Relaxed structures: FeCo3Ni2

In FeCo3Ni2, every Co atom was replaced by Pd, Ir or Pt. Each began in the structure of FeCo3Ni2, and the atoms and the lattice relaxed within its symmetry.

FeCo3Ni2 (Cmmm), spin-polarized, relaxed in PBEsol:
{"group": "Cmmm", "cell": {"a": 3.463, "b": 10.403, "c": 3.514}, "sites": [["Co", "2c", 0, 0.5, 0.5], ["Co", "4j", 0, 0.1679, 0.5], ["Fe", "2a", 0, 0, 0], ["Ni", "4i", 0, 0.3322, 0]]}

FePd3Ni2 (Cmmm), spin-polarized, relaxed in PBEsol:
{"group": "Cmmm", "cell": {"a": 3.776, "b": 11.269, "c": 3.615}, "sites": [["Fe", "2a", 0, 0, 0], ["Ni", "4i", 0, 0.3365, 0], ["Pd", "2c", 0, 0.5, 0.5], ["Pd", "4j", 0, 0.1674, 0.5]]}

FeIr3Ni2 (Cmmm), spin-polarized, relaxed in PBEsol:
{"group": "Cmmm", "cell": {"a": 3.741, "b": 11.223, "c": 3.535}, "sites": [["Fe", "2a", 0, 0, 0], ["Ir", "2c", 0, 0.5, 0.5], ["Ir", "4j", 0, 0.1667, 0.5], ["Ni", "4i", 0, 0.3362, 0]]}

FePt3Ni2 (Cmmm), spin-polarized, relaxed in r2SCAN:
{"group": "Cmmm", "cell": {"a": 3.856, "b": 11.483, "c": 3.627}, "sites": [["Fe", "2a", 0, 0, 0], ["Ni", "4i", 0, 0.3363, 0], ["Pt", "2c", 0, 0.5, 0.5], ["Pt", "4j", 0, 0.1676, 0.5]]}

FePt3Ni2 (Cmmm), spin-polarized, relaxed in PBEsol:
{"group": "Cmmm", "cell": {"a": 3.805, "b": 11.381, "c": 3.619}, "sites": [["Fe", "2a", 0, 0, 0], ["Ni", "4i", 0, 0.337, 0], ["Pt", "2c", 0, 0.5, 0.5], ["Pt", "4j", 0, 0.1674, 0.5]]}

FeIr3Ni2 (Cmmm), held on the lattice of FeCo3Ni2, spin-polarized, relaxed in r2SCAN:
{"group": "Cmmm", "cell": {"a": 3.443, "b": 10.526, "c": 3.602}, "sites": [["Fe", "2a", 0, 0, 0], ["Ir", "2c", 0, 0.5, 0.5], ["Ir", "4j", 0, 0.1672, 0.5], ["Ni", "4i", 0, 0.3348, 0]]}

FeIr3Ni2 (Cmmm), held on the lattice of FeCo3Ni2, spin-polarized, relaxed in PBEsol:
{"group": "Cmmm", "cell": {"a": 3.461, "b": 10.395, "c": 3.511}, "sites": [["Fe", "2a", 0, 0, 0], ["Ir", "2c", 0, 0.5, 0.5], ["Ir", "4j", 0, 0.1663, 0.5], ["Ni", "4i", 0, 0.3358, 0]]}
